MnAlBO4 (Ccc2)

The starting structure is that of CaAlBO4 (Ccc2), with Ca replaced by Mn.

Method
VASP relaxed the atoms and the lattice in PBE+U, with PBE PAW potentials (B, O, Al, Mn_pv), a 520 eV cutoff, Gaussian smearing of 0.05 eV, U = 3.9 eV on Mn d and 3×3×4 k-points along the computed cell's own vectors. r2SCAN was run once at that geometry, with no U, from the same starting spins. The spins are collinear and spin–orbit coupling is left out, so no moment has an orbital part. An atom's moment is the part within a sphere round it, so the atoms' moments needn't add up to the cell's. In a test, such moments on V to Ni lay typically 0.2 to 0.4 μB from measured ordered moments. In a test, a search of spin orders like the one below ended with antiparallel spins for three in four known antiferromagnets, and with parallel ones for seven in eight ferromagnets.

Computing times, on virtual CPUs of a shared Intel Xeon server
Method | k-points | Work | Runs | Total CPU time
PBE+U (VASP) | 3×3×4 | 1 cell of 28 atoms, relaxed | 6 | 1.9 h
r2SCAN (VASP) | 3×3×4 | 1 cell of 28 atoms, fixed geometry | 1 | 50 min
A total includes any relaxation, mostly from another method's geometry, and further runs for band edges, spin states, other properties or references, whose cells and meshes can differ.

The PBE+U formation energy is against the pure elements, each relaxed by the same method but with no U on Mn. It includes the fitted corrections of Wang et al. (2021) that the Materials Project uses: −0.687 eV for each O and −1.668 eV for each Mn. In a test on known compounds, such values lay typically 0.05 eV per atom from measured enthalpies, and over 0.18 in one case of ten. It doesn't show whether the crystal is stable against other compounds.

Structure
The crystal is orthorhombic (Ccc2). Its 28-atom cell in POSCAR format:
MnAlBO4
1.0
4.04 -7.3452 0
4.04 7.3452 0
0 0 5.733
B O Al Mn
4 16 4 4
Direct
0.8479 0.6325 0.5252
0.3675 0.1521 0.0252
0.6325 0.8479 0.0252
0.1521 0.3675 0.5252
0.522 0.7908 0.2255
0.1933 0.742 0.0061
0.5566 0.8315 0.8036
0.4434 0.1685 0.8036
0.8315 0.5566 0.3036
0.1685 0.4434 0.3036
0.258 0.8067 0.5061
0.0772 0.1789 0.5608
0.7908 0.522 0.7255
0.8067 0.258 0.0061
0.9228 0.8211 0.5608
0.742 0.1933 0.5061
0.1789 0.0772 0.0608
0.478 0.2092 0.2255
0.2092 0.478 0.7255
0.8211 0.9228 0.0608
0.7254 0.3067 0.2599
0.2746 0.6933 0.2599
0.3067 0.7254 0.7599
0.6933 0.2746 0.7599
0.0453 0.227 0.9852
0.227 0.0453 0.4852
0.9547 0.773 0.9852
0.773 0.9547 0.4852

Spin moments in μB, in the same order of atoms:
PBE+U: 0.00 0.00 0.00 0.00 −0.01 −0.01 −0.01 0.01 −0.01 0.01 0.01 0.01 −0.01 0.01 −0.01 −0.01 0.01 0.01 0.01 −0.01 0.00 0.00 0.00 0.00 4.65 4.65 −4.65 −4.65
r2SCAN: 0.00 0.00 0.00 0.00 −0.02 −0.02 −0.02 0.02 −0.02 0.02 0.02 0.02 −0.02 0.02 −0.02 −0.02 0.02 0.02 0.02 −0.02 0.00 0.00 0.00 0.00 4.58 4.58 −4.58 −4.58

Results
Property | Method and value
Net spin moment of the 28-atom cell | PBE+U gives 0.00 μB, r2SCAN gives 0.00 μB
Formation energy | PBE+U gives −2.837 eV/atom
Volume | PBE+U gives 12.15 Å³ per atom

In PBE+U the state given has antiparallel spins that cancel, and a gap at the computed k-points. Its spins started with sizes of 5 μB on Mn. The crystal was first relaxed from a start with parallel spins, and two other patterns of signs were then tried at that geometry. The lower lay 5 meV per atom of Mn below the first state, so it was relaxed in its turn and is the one given. The first had parallel spins, with a net moment of 20.00 μB for this cell. So small a difference leaves the true order open. The relaxation kept the symmetry of the atoms and their starting spins. Any distortions of under 0.02 Å were then averaged out.